Relaxed structures: Ga3AlAs2Sb2

In Ga3AlAs2Sb2, every As atom was replaced by N or P. Each began in the structure of Ga3AlAs2Sb2, and the atoms and the lattice relaxed within its symmetry.

Ga3AlAs2Sb2 (R3m), relaxed in r2SCAN (our DFT code):
{"group": "R3m", "cell": {"a": 4.188, "c": 40.972}, "sites": [["Al", "3a", 0, 0, 0.9951], ["As", "3a", 0, 0, 0.1898], ["As", "3a", 0, 0, 0.935], ["Ga", "3a", 0, 0, 0.2498], ["Ga", "3a", 0, 0, 0.5047], ["Ga", "3a", 0, 0, 0.75], ["Sb", "3a", 0, 0, 0.4399], ["Sb", "3a", 0, 0, 0.6857]]}

Ga3AlAs2Sb2 (R3m), relaxed in r2SCAN+SOC (our DFT code):
{"group": "R3m", "cell": {"a": 4.188, "c": 40.973}, "sites": [["Al", "3a", 0, 0, 0.995], ["As", "3a", 0, 0, 0.1898], ["As", "3a", 0, 0, 0.935], ["Ga", "3a", 0, 0, 0.2498], ["Ga", "3a", 0, 0, 0.5048], ["Ga", "3a", 0, 0, 0.75], ["Sb", "3a", 0, 0, 0.44], ["Sb", "3a", 0, 0, 0.6857]]}

Ga3AlN2Sb2 (R3m), unstable to distortion according to a learned potential, relaxed in r2SCAN (our DFT code):
{"group": "R3m", "cell": {"a": 3.156, "c": 50.745}, "sites": [["Al", "3a", 0, 0, 0.039], ["Ga", "3a", 0, 0, 0.2626], ["Ga", "3a", 0, 0, 0.4748], ["Ga", "3a", 0, 0, 0.7562], ["N", "3a", 0, 0, 0.0762], ["N", "3a", 0, 0, 0.7942], ["Sb", "3a", 0, 0, 0.3193], ["Sb", "3a", 0, 0, 0.5277]]}

Ga3AlN2Sb2 (R3m), unstable to distortion according to a learned potential, relaxed in PBEsol (our DFT code):
{"group": "R3m", "cell": {"a": 3.151, "c": 48.959}, "sites": [["Al", "3a", 0, 0, 0.0375], ["Ga", "3a", 0, 0, 0.257], ["Ga", "3a", 0, 0, 0.4771], ["Ga", "3a", 0, 0, 0.7567], ["N", "3a", 0, 0, 0.0763], ["N", "3a", 0, 0, 0.7962], ["Sb", "3a", 0, 0, 0.3169], ["Sb", "3a", 0, 0, 0.5323]]}

Ga3AlN2Sb2 (R3m), unstable to distortion according to a learned potential, relaxed in r2SCAN+SOC (our DFT code):
{"group": "R3m", "cell": {"a": 3.157, "c": 50.799}, "sites": [["Al", "3a", 0, 0, 0.0391], ["Ga", "3a", 0, 0, 0.2626], ["Ga", "3a", 0, 0, 0.4747], ["Ga", "3a", 0, 0, 0.7563], ["N", "3a", 0, 0, 0.0763], ["N", "3a", 0, 0, 0.7943], ["Sb", "3a", 0, 0, 0.3192], ["Sb", "3a", 0, 0, 0.5276]]}

Ga3AlP2Sb2 (R3m), relaxed in PBEsol (our DFT code):
{"group": "R3m", "cell": {"a": 4.096, "c": 40.201}, "sites": [["Al", "3a", 0, 0, 0.0078], ["Ga", "3a", 0, 0, 0.2501], ["Ga", "3a", 0, 0, 0.4926], ["Ga", "3a", 0, 0, 0.7503], ["P", "3a", 0, 0, 0.0665], ["P", "3a", 0, 0, 0.8092], ["Sb", "3a", 0, 0, 0.3151], ["Sb", "3a", 0, 0, 0.5585]]}

Ga3AlP2Sb2 (R3m), relaxed in r2SCAN+SOC (our DFT code):
{"group": "R3m", "cell": {"a": 4.11, "c": 40.301}, "sites": [["Al", "3a", 0, 0, 0.9925], ["Ga", "3a", 0, 0, 0.2496], ["Ga", "3a", 0, 0, 0.5072], ["Ga", "3a", 0, 0, 0.7499], ["P", "3a", 0, 0, 0.1909], ["P", "3a", 0, 0, 0.9338], ["Sb", "3a", 0, 0, 0.4413], ["Sb", "3a", 0, 0, 0.6848]]}

Ga3AlP2Sb2 (R3m), relaxed in LDA (CP2K):
{"group": "R3m", "cell": {"a": 4.066, "c": 39.852}, "sites": [["Al", "3a", 0, 0, 0.9924], ["Ga", "3a", 0, 0, 0.2498], ["Ga", "3a", 0, 0, 0.5073], ["Ga", "3a", 0, 0, 0.7499], ["P", "3a", 0, 0, 0.1908], ["P", "3a", 0, 0, 0.9337], ["Sb", "3a", 0, 0, 0.4414], ["Sb", "3a", 0, 0, 0.6847]]}

Ga3AlP2Sb2 (R3m), held on the lattice of Ga3AlAs2Sb2, relaxed in r2SCAN (our DFT code):
{"group": "R3m", "cell": {"a": 4.188, "c": 40.973}, "sites": [["Al", "3a", 0, 0, 0.9927], ["Ga", "3a", 0, 0, 0.2496], ["Ga", "3a", 0, 0, 0.5069], ["Ga", "3a", 0, 0, 0.7499], ["P", "3a", 0, 0, 0.1911], ["P", "3a", 0, 0, 0.9342], ["Sb", "3a", 0, 0, 0.4409], ["Sb", "3a", 0, 0, 0.6846]]}

Ga3AlP2Sb2 (R3m), held on the lattice of Ga3AlAs2Sb2, relaxed in PBEsol (our DFT code):
{"group": "R3m", "cell": {"a": 4.178, "c": 40.861}, "sites": [["Al", "3a", 0, 0, 0.0076], ["Ga", "3a", 0, 0, 0.2501], ["Ga", "3a", 0, 0, 0.4927], ["Ga", "3a", 0, 0, 0.7503], ["P", "3a", 0, 0, 0.0661], ["P", "3a", 0, 0, 0.809], ["Sb", "3a", 0, 0, 0.3154], ["Sb", "3a", 0, 0, 0.5588]]}

Ga3AlP2Sb2 (R3m), held on the lattice of Ga3AlAs2Sb2, relaxed in r2SCAN+SOC (our DFT code):
{"group": "R3m", "cell": {"a": 4.188, "c": 40.973}, "sites": [["Al", "3a", 0, 0, 0.9926], ["Ga", "3a", 0, 0, 0.2497], ["Ga", "3a", 0, 0, 0.507], ["Ga", "3a", 0, 0, 0.7499], ["P", "3a", 0, 0, 0.191], ["P", "3a", 0, 0, 0.9342], ["Sb", "3a", 0, 0, 0.441], ["Sb", "3a", 0, 0, 0.6846]]}
